Relaxed structures: CdHgS2

A uniaxial stress strained CdHgS2 along [100]. Positive strain is tensile. Indices refer to the conventional cell of the ordered crystal (Cm). On the hexagonal axes of the simpler crystal in which Cd and Hg aren't told apart, [100] is of the type <10-12>. The atoms and the rest of the lattice relaxed, so that the only stress is the imposed one.

CdHgS2 (Cm), relaxed in r2SCAN (VASP):
{"group": "Cm", "cell": {"a": 15.425, "b": 4.188, "c": 7.232, "beta": 117.82}, "sites": [["Cd", "2a", 0.2503, 0, 0.9189], ["Cd", "2a", 0.4995, 0.5, 0.3331], ["Hg", "2a", 0.2491, 0.5, 0.4153], ["Hg", "2a", 0.4999, 0, 0.8323], ["S", "2a", 0.0604, 0.5, 0.2291], ["S", "2a", 0.0631, 0, 0.7276], ["S", "2a", 0.3114, 0, 0.6461], ["S", "2a", 0.3122, 0.5, 0.1435]]}

CdHgS2 (Cm), relaxed in AM05 (SIESTA):
{"group": "Cm", "cell": {"a": 15.353, "b": 4.174, "c": 7.195, "beta": 117.84}, "sites": [["Cd", "2a", 0.2507, 0, 0.9174], ["Cd", "2a", 0.4984, 0.5, 0.332], ["Hg", "2a", 0.0012, 0.5, 0.8338], ["Hg", "2a", 0.2486, 0.5, 0.4165], ["S", "2a", 0.0601, 0.5, 0.23], ["S", "2a", 0.0634, 0, 0.7275], ["S", "2a", 0.3113, 0.5, 0.1428], ["S", "2a", 0.3123, 0, 0.6461]]}

CdHgS2 (Cm), -1% uniaxial strain along [100], relaxed in r2SCAN (VASP):
{"group": "Cm", "cell": {"a": 15.27, "b": 4.201, "c": 7.228, "beta": 117.29}, "sites": [["Cd", "2a", 0.2504, 0, 0.9194], ["Cd", "2a", 0.4996, 0.5, 0.3337], ["Hg", "2a", 0.0007, 0.5, 0.8346], ["Hg", "2a", 0.2499, 0.5, 0.4171], ["S", "2a", 0.0601, 0.5, 0.229], ["S", "2a", 0.0625, 0, 0.7267], ["S", "2a", 0.3111, 0, 0.6445], ["S", "2a", 0.3116, 0.5, 0.1412]]}

CdHgS2 (Cm), -1% uniaxial strain along [100], relaxed in PBEsol (VASP):
{"group": "Cm", "cell": {"a": 15.141, "b": 4.165, "c": 7.167, "beta": 117.3}, "sites": [["Cd", "2a", 0.0006, 0, 0.6664], ["Cd", "2a", 0.2495, 0.5, 0.0809], ["Hg", "2a", 0.2503, 0, 0.5827], ["Hg", "2a", 0.4991, 0, 0.1654], ["S", "2a", 0.1885, 0, 0.8586], ["S", "2a", 0.1887, 0.5, 0.3555], ["S", "2a", 0.4374, 0.5, 0.2733], ["S", "2a", 0.4399, 0, 0.7712]]}

CdHgS2 (Cm), -1% uniaxial strain along [100], relaxed in AM05 (SIESTA):
{"group": "Cm", "cell": {"a": 15.2, "b": 4.187, "c": 7.192, "beta": 117.34}, "sites": [["Cd", "2a", 0.0015, 0, 0.6669], ["Cd", "2a", 0.2491, 0.5, 0.0824], ["Hg", "2a", 0.2507, 0, 0.5824], ["Hg", "2a", 0.4982, 0, 0.164], ["S", "2a", 0.188, 0.5, 0.3558], ["S", "2a", 0.1892, 0, 0.8596], ["S", "2a", 0.4372, 0.5, 0.273], ["S", "2a", 0.4402, 0, 0.7699]]}

CdHgS2 (Cm), -0.5% uniaxial strain along [100], relaxed in r2SCAN (VASP):
{"group": "Cm", "cell": {"a": 15.347, "b": 4.194, "c": 7.23, "beta": 117.56}, "sites": [["Cd", "2a", 0.2503, 0, 0.9192], ["Cd", "2a", 0.4995, 0.5, 0.3334], ["Hg", "2a", 0.0003, 0.5, 0.8334], ["Hg", "2a", 0.2495, 0.5, 0.4162], ["S", "2a", 0.0603, 0.5, 0.229], ["S", "2a", 0.0628, 0, 0.7271], ["S", "2a", 0.3112, 0, 0.6453], ["S", "2a", 0.3119, 0.5, 0.1424]]}

CdHgS2 (Cm), -0.5% uniaxial strain along [100], relaxed in PBEsol (VASP):
{"group": "Cm", "cell": {"a": 15.218, "b": 4.158, "c": 7.168, "beta": 117.56}, "sites": [["Cd", "2a", 0.2504, 0, 0.9188], ["Cd", "2a", 0.4993, 0.5, 0.3331], ["Hg", "2a", 0.0006, 0.5, 0.8336], ["Hg", "2a", 0.2494, 0.5, 0.4166], ["S", "2a", 0.0603, 0.5, 0.229], ["S", "2a", 0.0628, 0, 0.7271], ["S", "2a", 0.3115, 0, 0.6454], ["S", "2a", 0.3117, 0.5, 0.1425]]}

CdHgS2 (Cm), -0.5% uniaxial strain along [100], relaxed in AM05 (SIESTA):
{"group": "Cm", "cell": {"a": 15.276, "b": 4.18, "c": 7.193, "beta": 117.59}, "sites": [["Cd", "2a", 0.2509, 0, 0.9177], ["Cd", "2a", 0.4985, 0.5, 0.3326], ["Hg", "2a", 0.0015, 0.5, 0.8347], ["Hg", "2a", 0.2489, 0.5, 0.417], ["S", "2a", 0.0599, 0.5, 0.2299], ["S", "2a", 0.0631, 0, 0.7273], ["S", "2a", 0.3111, 0.5, 0.1417], ["S", "2a", 0.3121, 0, 0.6451]]}

CdHgS2 (Cm), +0.5% uniaxial strain along [100], relaxed in r2SCAN (VASP):
{"group": "Cm", "cell": {"a": 15.441, "b": 4.182, "c": 7.233, "beta": 117.66}, "sites": [["Cd", "2a", 0.2502, 0, 0.5819], ["Cd", "2a", 0.4994, 0.5, 0.6661], ["Hg", "2a", 0.2488, 0.5, 0.0832], ["Hg", "2a", 0.4996, 0, 0.1678], ["S", "2a", 0.0605, 0.5, 0.8917], ["S", "2a", 0.0634, 0, 0.3986], ["S", "2a", 0.3115, 0, 0.9761], ["S", "2a", 0.3125, 0.5, 0.4805]]}

CdHgS2 (Cm), +0.5% uniaxial strain along [100], relaxed in PBEsol (VASP):
{"group": "Cm", "cell": {"a": 15.311, "b": 4.146, "c": 7.171, "beta": 117.65}, "sites": [["Cd", "2a", 0.2502, 0, 0.5823], ["Cd", "2a", 0.4991, 0.5, 0.666], ["Hg", "2a", 0.2488, 0.5, 0.0826], ["Hg", "2a", 0.4999, 0, 0.168], ["S", "2a", 0.0606, 0.5, 0.8919], ["S", "2a", 0.0633, 0, 0.3986], ["S", "2a", 0.3118, 0, 0.9766], ["S", "2a", 0.3122, 0.5, 0.48]]}

CdHgS2 (Cm), +0.5% uniaxial strain along [100], relaxed in AM05 (SIESTA):
{"group": "Cm", "cell": {"a": 15.364, "b": 4.168, "c": 7.196, "beta": 117.63}, "sites": [["Cd", "2a", 0.2507, 0, 0.5842], ["Cd", "2a", 0.4982, 0.5, 0.6651], ["Hg", "2a", 0.001, 0.5, 0.1692], ["Hg", "2a", 0.2482, 0.5, 0.0805], ["S", "2a", 0.0602, 0.5, 0.8904], ["S", "2a", 0.0637, 0, 0.3995], ["S", "2a", 0.3115, 0.5, 0.4791], ["S", "2a", 0.3125, 0, 0.978]]}

CdHgS2 (Cm), +1% uniaxial strain along [100], relaxed in r2SCAN (VASP):
{"group": "Cm", "cell": {"a": 15.428, "b": 4.176, "c": 7.234, "beta": 117.28}, "sites": [["Cd", "2a", 0.2501, 0, 0.5821], ["Cd", "2a", 0.4994, 0.5, 0.6663], ["Hg", "2a", 0.2485, 0.5, 0.0835], ["Hg", "2a", 0.4992, 0, 0.168], ["S", "2a", 0.0607, 0.5, 0.8918], ["S", "2a", 0.0637, 0, 0.3986], ["S", "2a", 0.3116, 0, 0.9756], ["S", "2a", 0.3128, 0.5, 0.4801]]}

CdHgS2 (Cm), +1% uniaxial strain along [100], relaxed in PBEsol (VASP):
{"group": "Cm", "cell": {"a": 15.297, "b": 4.14, "c": 7.172, "beta": 117.28}, "sites": [["Cd", "2a", 0.2501, 0, 0.5825], ["Cd", "2a", 0.499, 0.5, 0.6662], ["Hg", "2a", 0.2485, 0.5, 0.0828], ["Hg", "2a", 0.4996, 0, 0.1683], ["S", "2a", 0.0608, 0.5, 0.892], ["S", "2a", 0.0635, 0, 0.3987], ["S", "2a", 0.3119, 0, 0.9761], ["S", "2a", 0.3125, 0.5, 0.4795]]}

CdHgS2 (Cm), +1% uniaxial strain along [100], relaxed in AM05 (SIESTA):
{"group": "Cm", "cell": {"a": 15.354, "b": 4.162, "c": 7.196, "beta": 117.26}, "sites": [["Cd", "2a", 0.2506, 0, 0.5843], ["Cd", "2a", 0.4982, 0.5, 0.6653], ["Hg", "2a", 0.0006, 0.5, 0.1692], ["Hg", "2a", 0.248, 0.5, 0.0809], ["S", "2a", 0.0604, 0.5, 0.8905], ["S", "2a", 0.0639, 0, 0.3995], ["S", "2a", 0.3118, 0.5, 0.4788], ["S", "2a", 0.3126, 0, 0.9775]]}

CdHgS2 (Cm), +1% uniaxial strain along [100], other dimensions held, relaxed in r2SCAN (VASP):
{"group": "Cm", "cell": {"a": 15.504, "b": 4.188, "c": 7.247, "beta": 117.53}, "sites": [["Cd", "2a", 0.25, 0, 0.5818], ["Cd", "2a", 0.4992, 0.5, 0.6659], ["Hg", "2a", 0.2486, 0.5, 0.0831], ["Hg", "2a", 0.4994, 0, 0.1676], ["S", "2a", 0.0607, 0.5, 0.8919], ["S", "2a", 0.0636, 0, 0.3988], ["S", "2a", 0.3117, 0, 0.9762], ["S", "2a", 0.3127, 0.5, 0.4806]]}

CdHgS2 (Cm), +1% uniaxial strain along [100], other dimensions held, relaxed in PBEsol (VASP):
{"group": "Cm", "cell": {"a": 15.373, "b": 4.152, "c": 7.185, "beta": 117.53}, "sites": [["Cd", "2a", 0.25, 0, 0.5822], ["Cd", "2a", 0.499, 0.5, 0.6658], ["Hg", "2a", 0.2486, 0.5, 0.0825], ["Hg", "2a", 0.4997, 0, 0.1678], ["S", "2a", 0.0608, 0.5, 0.8921], ["S", "2a", 0.0635, 0, 0.3988], ["S", "2a", 0.312, 0, 0.9767], ["S", "2a", 0.3124, 0.5, 0.4801]]}

CdHgS2 (Cm), +1% uniaxial strain along [100], other dimensions held, relaxed in AM05 (SIESTA):
{"group": "Cm", "cell": {"a": 15.423, "b": 4.173, "c": 7.211, "beta": 117.5}, "sites": [["Cd", "2a", 0.2505, 0, 0.5841], ["Cd", "2a", 0.4982, 0.5, 0.665], ["Hg", "2a", 0.0006, 0.5, 0.1687], ["Hg", "2a", 0.2481, 0.5, 0.0808], ["S", "2a", 0.0605, 0.5, 0.8906], ["S", "2a", 0.0638, 0, 0.3994], ["S", "2a", 0.3118, 0.5, 0.4794], ["S", "2a", 0.3126, 0, 0.978]]}
